Relaxed structures: PdAu2

In PdAu2, every Pd atom was replaced by Ag or Pt. Each began in the structure of PdAu2, and the atoms and the lattice relaxed within its symmetry.

AgAu2 (Cmcm), relaxed in PBE (Quantum ESPRESSO):
{"group": "Cmcm", "cell": {"a": 4.171, "b": 12.361, "c": 4.157}, "sites": [["Ag", "4c", 0, 0.4166, 0.75], ["Au", "4c", 0, 0.0826, 0.75], ["Au", "4c", 0, 0.2495, 0.25]]}

PtAu2 (Cmcm), relaxed in PBE (Quantum ESPRESSO):
{"group": "Cmcm", "cell": {"a": 4.129, "b": 12.096, "c": 4.098}, "sites": [["Au", "4c", 0, 0.0829, 0.75], ["Au", "4c", 0, 0.2505, 0.25], ["Pt", "4c", 0, 0.4195, 0.75]]}

AgAu2 (Cmcm), held on the lattice of PdAu2, relaxed in PBE (Quantum ESPRESSO):
{"group": "Cmcm", "cell": {"a": 4.071, "b": 12.222, "c": 4.095}, "sites": [["Ag", "4c", 0, 0.4168, 0.25], ["Au", "4c", 0, 0.0825, 0.25], ["Au", "4c", 0, 0.2496, 0.75]]}
